Relaxed structures: Pb5Sn2Se7

In Pb5Sn2Se7, every Se atom was replaced by S or Te. Each began in the structure of Pb5Sn2Se7, and the atoms and the lattice relaxed within its symmetry.

Pb5Sn2Se7 (Immm), relaxed in r2SCAN (VASP):
{"group": "Immm", "cell": {"a": 4.337, "b": 6.138, "c": 30.379}, "sites": [["Pb", "2a", 0, 0, 0], ["Pb", "4i", 0, 0, 0.2851], ["Pb", "4i", 0, 0, 0.428], ["Se", "2d", 0, 0.5, 0], ["Se", "4j", 0, 0.5, 0.1437], ["Se", "4j", 0, 0.5, 0.2882], ["Se", "4j", 0, 0.5, 0.427], ["Sn", "4i", 0, 0, 0.1428]]}

Pb5Sn2Se7 (Immm), relaxed in PBEsol (VASP):
{"group": "Immm", "cell": {"a": 4.283, "b": 6.061, "c": 30.004}, "sites": [["Pb", "2a", 0, 0, 0], ["Pb", "4i", 0, 0, 0.2848], ["Pb", "4i", 0, 0, 0.428], ["Se", "2d", 0, 0.5, 0], ["Se", "4j", 0, 0.5, 0.1438], ["Se", "4j", 0, 0.5, 0.2884], ["Se", "4j", 0, 0.5, 0.427], ["Sn", "4i", 0, 0, 0.1426]]}

Pb5Sn2S7 (Immm), relaxed in PBEsol (VASP):
{"group": "Immm", "cell": {"a": 4.14, "b": 5.859, "c": 28.994}, "sites": [["Pb", "2a", 0, 0, 0], ["Pb", "4i", 0, 0, 0.285], ["Pb", "4i", 0, 0, 0.428], ["S", "2d", 0, 0.5, 0], ["S", "4j", 0, 0.5, 0.1438], ["S", "4j", 0, 0.5, 0.2886], ["S", "4j", 0, 0.5, 0.4269], ["Sn", "4i", 0, 0, 0.1427]]}

Pb5Sn2Te7 (Immm), relaxed in PBEsol (VASP):
{"group": "Immm", "cell": {"a": 4.525, "b": 6.4, "c": 31.702}, "sites": [["Pb", "2a", 0, 0, 0], ["Pb", "4i", 0, 0, 0.2846], ["Pb", "4i", 0, 0, 0.4281], ["Sn", "4i", 0, 0, 0.1425], ["Te", "2d", 0, 0.5, 0], ["Te", "4j", 0, 0.5, 0.1437], ["Te", "4j", 0, 0.5, 0.2883], ["Te", "4j", 0, 0.5, 0.4271]]}

Pb5Sn2S7 (Immm), held on the lattice of Pb5Sn2Se7, relaxed in r2SCAN (VASP):
{"group": "Immm", "cell": {"a": 4.337, "b": 6.138, "c": 30.378}, "sites": [["Pb", "2a", 0, 0, 0], ["Pb", "4i", 0, 0, 0.2871], ["Pb", "4i", 0, 0, 0.4287], ["S", "2d", 0, 0.5, 0], ["S", "4j", 0, 0.5, 0.1445], ["S", "4j", 0, 0.5, 0.2895], ["S", "4j", 0, 0.5, 0.4279], ["Sn", "4i", 0, 0, 0.1439]]}

Pb5Sn2S7 (Immm), held on the lattice of Pb5Sn2Se7, relaxed in PBEsol (VASP):
{"group": "Immm", "cell": {"a": 4.283, "b": 6.061, "c": 30.004}, "sites": [["Pb", "2a", 0, 0, 0], ["Pb", "4i", 0, 0, 0.2859], ["Pb", "4i", 0, 0, 0.4282], ["S", "2d", 0, 0.5, 0], ["S", "4j", 0, 0.5, 0.1438], ["S", "4j", 0, 0.5, 0.2884], ["S", "4j", 0, 0.5, 0.4272], ["Sn", "4i", 0, 0, 0.1432]]}
